Relaxed structures: MoPtNi2

In MoPtNi2, every Pt atom was replaced by Cu, Ru or Ag. Each began in the structure of MoPtNi2, and the atoms and the lattice relaxed within its symmetry.

MoPtNi2 (I4/mmm), relaxed in rev-vdW-DF2 (VASP):
{"group": "I4/mmm", "cell": {"a": 3.751, "c": 7.375}, "sites": [["Mo", "2a", 0, 0, 0], ["Ni", "4d", 0, 0.5, 0.25], ["Pt", "2b", 0, 0, 0.5]]}

MoPtNi2 (I4/mmm), relaxed in TM (VASP):
{"group": "I4/mmm", "cell": {"a": 3.741, "c": 7.302}, "sites": [["Mo", "2a", 0, 0, 0], ["Ni", "4d", 0, 0.5, 0.25], ["Pt", "2b", 0, 0, 0.5]]}

MoPtNi2 (I4/mmm), relaxed in LAK (VASP):
{"group": "I4/mmm", "cell": {"a": 3.779, "c": 7.514}, "sites": [["Mo", "2a", 0, 0, 0], ["Ni", "4d", 0, 0.5, 0.25], ["Pt", "2b", 0, 0, 0.5]]}

MoPtNi2 (I4/mmm), relaxed in HSE06 (our DFT code):
{"group": "I4/mmm", "cell": {"a": 3.711, "c": 7.389}, "sites": [["Mo", "2a", 0, 0, 0], ["Ni", "4d", 0, 0.5, 0.25], ["Pt", "2b", 0, 0, 0.5]]}

MoPtNi2 (I4/mmm), relaxed in HISS (our DFT code):
{"group": "I4/mmm", "cell": {"a": 3.689, "c": 7.382}, "sites": [["Mo", "2a", 0, 0, 0], ["Ni", "4d", 0, 0.5, 0.25], ["Pt", "2b", 0, 0, 0.5]]}

MoPtNi2 (I4/mmm), relaxed in WC (SIESTA):
{"group": "I4/mmm", "cell": {"a": 3.744, "c": 7.295}, "sites": [["Mo", "2a", 0, 0, 0], ["Ni", "4d", 0, 0.5, 0.25], ["Pt", "2b", 0, 0, 0.5]]}

MoCuNi2 (I4/mmm), relaxed in r2SCAN (our DFT code):
{"group": "I4/mmm", "cell": {"a": 3.684, "c": 7.008}, "sites": [["Cu", "2b", 0, 0, 0.5], ["Mo", "2a", 0, 0, 0], ["Ni", "4d", 0, 0.5, 0.25]]}

MoCuNi2 (I4/mmm), relaxed in rev-vdW-DF2 (VASP):
{"group": "I4/mmm", "cell": {"a": 3.694, "c": 7.044}, "sites": [["Cu", "2b", 0, 0, 0.5], ["Mo", "2a", 0, 0, 0], ["Ni", "4d", 0, 0.5, 0.25]]}

MoCuNi2 (I4/mmm), relaxed in TM (VASP):
{"group": "I4/mmm", "cell": {"a": 3.667, "c": 7.037}, "sites": [["Cu", "2b", 0, 0, 0.5], ["Mo", "2a", 0, 0, 0], ["Ni", "4d", 0, 0.5, 0.25]]}

MoCuNi2 (I4/mmm), relaxed in LAK (VASP):
{"group": "I4/mmm", "cell": {"a": 3.762, "c": 7.059}, "sites": [["Cu", "2b", 0, 0, 0.5], ["Mo", "2a", 0, 0, 0], ["Ni", "4d", 0, 0.5, 0.25]]}

MoCuNi2 (I4/mmm), relaxed in HSE06 (our DFT code):
{"group": "I4/mmm", "cell": {"a": 3.643, "c": 7.131}, "sites": [["Cu", "2b", 0, 0, 0.5], ["Mo", "2a", 0, 0, 0], ["Ni", "4d", 0, 0.5, 0.25]]}

MoCuNi2 (I4/mmm), relaxed in HISS (our DFT code):
{"group": "I4/mmm", "cell": {"a": 3.62, "c": 7.124}, "sites": [["Cu", "2b", 0, 0, 0.5], ["Mo", "2a", 0, 0, 0], ["Ni", "4d", 0, 0.5, 0.25]]}

MoCuNi2 (I4/mmm), relaxed in WC (SIESTA):
{"group": "I4/mmm", "cell": {"a": 3.68, "c": 6.985}, "sites": [["Cu", "2b", 0, 0, 0.5], ["Mo", "2a", 0, 0, 0], ["Ni", "4d", 0, 0.5, 0.25]]}

MoRuNi2 (I4/mmm), relaxed in PBEsol (our DFT code):
{"group": "I4/mmm", "cell": {"a": 3.617, "c": 7.515}, "sites": [["Mo", "2a", 0, 0, 0], ["Ni", "4d", 0, 0.5, 0.25], ["Ru", "2b", 0, 0, 0.5]]}

MoRuNi2 (I4/mmm), relaxed in rev-vdW-DF2 (VASP):
{"group": "I4/mmm", "cell": {"a": 3.639, "c": 7.565}, "sites": [["Mo", "2a", 0, 0, 0], ["Ni", "4d", 0, 0.5, 0.25], ["Ru", "2b", 0, 0, 0.5]]}

MoRuNi2 (I4/mmm), relaxed in TM (VASP):
{"group": "I4/mmm", "cell": {"a": 3.637, "c": 7.518}, "sites": [["Mo", "2a", 0, 0, 0], ["Ni", "4d", 0, 0.5, 0.25], ["Ru", "2b", 0, 0, 0.5]]}

MoRuNi2 (I4/mmm), relaxed in LAK (VASP):
{"group": "I4/mmm", "cell": {"a": 3.674, "c": 7.719}, "sites": [["Mo", "2a", 0, 0, 0], ["Ni", "4d", 0, 0.5, 0.25], ["Ru", "2b", 0, 0, 0.5]]}

MoRuNi2 (I4/mmm), relaxed in HSE06 (our DFT code):
{"group": "I4/mmm", "cell": {"a": 3.602, "c": 7.559}, "sites": [["Mo", "2a", 0, 0, 0], ["Ni", "4d", 0, 0.5, 0.25], ["Ru", "2b", 0, 0, 0.5]]}

MoRuNi2 (I4/mmm), relaxed in HISS (our DFT code):
{"group": "I4/mmm", "cell": {"a": 3.583, "c": 7.539}, "sites": [["Mo", "2a", 0, 0, 0], ["Ni", "4d", 0, 0.5, 0.25], ["Ru", "2b", 0, 0, 0.5]]}

MoRuNi2 (I4/mmm), relaxed in WC (SIESTA):
{"group": "I4/mmm", "cell": {"a": 3.629, "c": 7.521}, "sites": [["Mo", "2a", 0, 0, 0], ["Ni", "4d", 0, 0.5, 0.25], ["Ru", "2b", 0, 0, 0.5]]}

MoAgNi2 (started in I4/mmm), unstable to distortion according to a learned potential, relaxed in PBEsol (our DFT code):
{"group": "Fm-3m", "cell": {"a": 5.924}, "sites": [["Ag", "4b", 0, 0, 0.5], ["Mo", "4a", 0, 0, 0], ["Ni", "8c", 0.25, 0.25, 0.25]]}

MoAgNi2 (started in I4/mmm), unstable to distortion according to a learned potential, relaxed in rev-vdW-DF2 (VASP):
{"group": "Fm-3m", "cell": {"a": 5.966}, "sites": [["Ag", "4b", 0, 0, 0.5], ["Mo", "4a", 0, 0, 0], ["Ni", "8c", 0.25, 0.25, 0.25]]}

MoAgNi2 (started in I4/mmm), unstable to distortion according to a learned potential, relaxed in TM (VASP):
{"group": "Fm-3m", "cell": {"a": 5.943}, "sites": [["Ag", "4b", 0, 0, 0.5], ["Mo", "4a", 0, 0, 0], ["Ni", "8c", 0.25, 0.25, 0.25]]}

MoAgNi2 (I4/mmm), unstable to distortion according to a learned potential, relaxed in LAK (VASP):
{"group": "I4/mmm", "cell": {"a": 4.29, "c": 6.074}, "sites": [["Ag", "2b", 0, 0, 0.5], ["Mo", "2a", 0, 0, 0], ["Ni", "4d", 0, 0.5, 0.25]]}

MoAgNi2 (I4/mmm), unstable to distortion according to a learned potential, relaxed in HSE06 (our DFT code):
{"group": "I4/mmm", "cell": {"a": 4.201, "c": 5.943}, "sites": [["Ag", "2b", 0, 0, 0.5], ["Mo", "2a", 0, 0, 0], ["Ni", "4d", 0, 0.5, 0.25]]}

MoAgNi2 (I4/mmm), unstable to distortion according to a learned potential, relaxed in HISS (our DFT code):
{"group": "I4/mmm", "cell": {"a": 4.186, "c": 5.921}, "sites": [["Ag", "2b", 0, 0, 0.5], ["Mo", "2a", 0, 0, 0], ["Ni", "4d", 0, 0.5, 0.25]]}

MoAgNi2 (I4/mmm), unstable to distortion according to a learned potential, relaxed in WC (SIESTA):
{"group": "I4/mmm", "cell": {"a": 4.196, "c": 5.941}, "sites": [["Ag", "2b", 0, 0, 0.5], ["Mo", "2a", 0, 0, 0], ["Ni", "4d", 0, 0.5, 0.25]]}

MoCuNi2 (I4/mmm), held on the lattice of MoPtNi2, spin-polarized, relaxed in r2SCAN (our DFT code):
{"group": "I4/mmm", "cell": {"a": 3.743, "c": 7.344}, "sites": [["Cu", "2b", 0, 0, 0.5], ["Mo", "2a", 0, 0, 0], ["Ni", "4d", 0, 0.5, 0.25]]}

MoCuNi2 (I4/mmm), held on the lattice of MoPtNi2, spin-polarized, relaxed in PBEsol (our DFT code):
{"group": "I4/mmm", "cell": {"a": 3.728, "c": 7.311}, "sites": [["Cu", "2b", 0, 0, 0.5], ["Mo", "2a", 0, 0, 0], ["Ni", "4d", 0, 0.5, 0.25]]}

MoCuNi2 (I4/mmm), held on the lattice of MoPtNi2, spin-polarized, relaxed in rev-vdW-DF2 (VASP):
{"group": "I4/mmm", "cell": {"a": 3.751, "c": 7.375}, "sites": [["Cu", "2b", 0, 0, 0.5], ["Mo", "2a", 0, 0, 0], ["Ni", "4d", 0, 0.5, 0.25]]}

MoCuNi2 (I4/mmm), held on the lattice of MoPtNi2, spin-polarized, relaxed in TM (VASP):
{"group": "I4/mmm", "cell": {"a": 3.741, "c": 7.303}, "sites": [["Cu", "2b", 0, 0, 0.5], ["Mo", "2a", 0, 0, 0], ["Ni", "4d", 0, 0.5, 0.25]]}

MoCuNi2 (I4/mmm), held on the lattice of MoPtNi2, spin-polarized, relaxed in LAK (VASP):
{"group": "I4/mmm", "cell": {"a": 3.779, "c": 7.514}, "sites": [["Cu", "2b", 0, 0, 0.5], ["Mo", "2a", 0, 0, 0], ["Ni", "4d", 0, 0.5, 0.25]]}

MoCuNi2 (I4/mmm), held on the lattice of MoPtNi2, spin-polarized, relaxed in HSE06 (our DFT code):
{"group": "I4/mmm", "cell": {"a": 3.711, "c": 7.389}, "sites": [["Cu", "2b", 0, 0, 0.5], ["Mo", "2a", 0, 0, 0], ["Ni", "4d", 0, 0.5, 0.25]]}

MoCuNi2 (I4/mmm), held on the lattice of MoPtNi2, spin-polarized, relaxed in HISS (our DFT code):
{"group": "I4/mmm", "cell": {"a": 3.69, "c": 7.379}, "sites": [["Cu", "2b", 0, 0, 0.5], ["Mo", "2a", 0, 0, 0], ["Ni", "4d", 0, 0.5, 0.25]]}

MoCuNi2 (I4/mmm), held on the lattice of MoPtNi2, spin-polarized, relaxed in WC (SIESTA):
{"group": "I4/mmm", "cell": {"a": 3.744, "c": 7.295}, "sites": [["Cu", "2b", 0, 0, 0.5], ["Mo", "2a", 0, 0, 0], ["Ni", "4d", 0, 0.5, 0.25]]}
